Relaxed structures: YAl3

In YAl3, every Al atom was replaced by Ga, In, Sn or Pb. Each began in the structure of YAl3, and the atoms and the lattice relaxed within its symmetry.

YAl3 (Pm-3m), relaxed in PBE:
{"group": "Pm-3m", "cell": {"a": 4.26}, "sites": [["Al", "3c", 0, 0.5, 0.5], ["Y", "1a", 0, 0, 0]]}

YIn3 (Pm-3m), relaxed in PBE:
{"group": "Pm-3m", "cell": {"a": 4.651}, "sites": [["In", "3c", 0, 0.5, 0.5], ["Y", "1a", 0, 0, 0]]}

YPb3 (Pm-3m), relaxed in PBE:
{"group": "Pm-3m", "cell": {"a": 4.899}, "sites": [["Pb", "3c", 0, 0.5, 0.5], ["Y", "1a", 0, 0, 0]]}

YGa3 (Pm-3m), held on the lattice of YAl3, relaxed in PBE:
{"group": "Pm-3m", "cell": {"a": 4.26}, "sites": [["Ga", "3c", 0, 0.5, 0.5], ["Y", "1a", 0, 0, 0]]}
